Relaxed structures: RbKAu6S4

In RbKAu6S4, every K atom was replaced by Na, Ag or Cs. Each began in the structure of RbKAu6S4, and the atoms and the lattice relaxed within its symmetry.

RbAgAu6S4 (Cm), held on the lattice of RbKAu6S4, relaxed in PBE (VASP):
{"group": "Cm", "cell": {"a": 20.272, "b": 4.452, "c": 8.511, "beta": 114.79}, "sites": [["Ag", "2a", 0.4035, 0.5, 0.9728], ["Au", "2a", 0.0022, 0, 0.3162], ["Au", "2a", 0.1282, 0.5, 0.282], ["Au", "2a", 0.2497, 0.5, 0.7281], ["Au", "2a", 0.2681, 0, 0.3742], ["Au", "2a", 0.3703, 0, 0.7503], ["Au", "2a", 0.4555, 0.5, 0.6], ["Rb", "2a", 0.1302, 0, 0.943], ["S", "2a", 0.0074, 0.5, 0.2381], ["S", "2a", 0.2428, 0.5, 0.2822], ["S", "2a", 0.2692, 0, 0.8204], ["S", "2a", 0.4731, 0, 0.6927]]}
